Relaxed structures: TiPt

Biaxial strain was applied to TiPt in the (100) plane. Positive strain is tensile. The atoms and the rest of the lattice relaxed, so that the only stress is the imposed one.

TiPt (Pmma), -2% biaxial strain in the (100) plane, relaxed in r2SCAN (VASP):
{"group": "Pmma", "cell": {"a": 4.685, "b": 2.708, "c": 4.759}, "sites": [["Pt", "2f", 0.25, 0.5, 0.3105], ["Ti", "2e", 0.25, 0, 0.803]]}

TiPt (Pmma), -2% biaxial strain in the (100) plane, relaxed in PBEsol (VASP):
{"group": "Pmma", "cell": {"a": 4.645, "b": 2.686, "c": 4.725}, "sites": [["Pt", "2f", 0.25, 0.5, 0.3118], ["Ti", "2e", 0.25, 0, 0.8054]]}

TiPt (Pmma), -1% biaxial strain in the (100) plane, relaxed in r2SCAN (VASP):
{"group": "Pmma", "cell": {"a": 4.645, "b": 2.736, "c": 4.808}, "sites": [["Pt", "2f", 0.25, 0.5, 0.3111], ["Ti", "2e", 0.25, 0, 0.8021]]}

TiPt (Pmma), -1% biaxial strain in the (100) plane, relaxed in PBEsol (VASP):
{"group": "Pmma", "cell": {"a": 4.607, "b": 2.713, "c": 4.773}, "sites": [["Pt", "2f", 0.25, 0.5, 0.3124], ["Ti", "2e", 0.25, 0, 0.8047]]}

TiPt (Pmma), +1% biaxial strain in the (100) plane, relaxed in r2SCAN (VASP):
{"group": "Pmma", "cell": {"a": 4.566, "b": 2.791, "c": 4.905}, "sites": [["Pt", "2f", 0.25, 0.5, 0.3124], ["Ti", "2e", 0.25, 0, 0.8]]}

TiPt (Pmma), +1% biaxial strain in the (100) plane, relaxed in PBEsol (VASP):
{"group": "Pmma", "cell": {"a": 4.53, "b": 2.768, "c": 4.87}, "sites": [["Pt", "2f", 0.25, 0.5, 0.3134], ["Ti", "2e", 0.25, 0, 0.8028]]}

TiPt (Pmma), +2% biaxial strain in the (100) plane, relaxed in r2SCAN (VASP):
{"group": "Pmma", "cell": {"a": 4.526, "b": 2.818, "c": 4.954}, "sites": [["Pt", "2f", 0.25, 0.5, 0.313], ["Ti", "2e", 0.25, 0, 0.7987]]}

TiPt (Pmma), +2% biaxial strain in the (100) plane, relaxed in PBEsol (VASP):
{"group": "Pmma", "cell": {"a": 4.49, "b": 2.795, "c": 4.918}, "sites": [["Pt", "2f", 0.25, 0.5, 0.3139], ["Ti", "2e", 0.25, 0, 0.8018]]}

TiPt (Pmma), +2% biaxial strain in the (100) plane, other dimensions held, relaxed in r2SCAN (VASP):
{"group": "Pmma", "cell": {"a": 4.606, "b": 2.818, "c": 4.954}, "sites": [["Pt", "2f", 0.25, 0.5, 0.3123], ["Ti", "2e", 0.25, 0, 0.7974]]}

TiPt (Pmma), +2% biaxial strain in the (100) plane, other dimensions held, relaxed in PBEsol (VASP):
{"group": "Pmma", "cell": {"a": 4.569, "b": 2.795, "c": 4.918}, "sites": [["Pt", "2f", 0.25, 0.5, 0.3133], ["Ti", "2e", 0.25, 0, 0.8003]]}
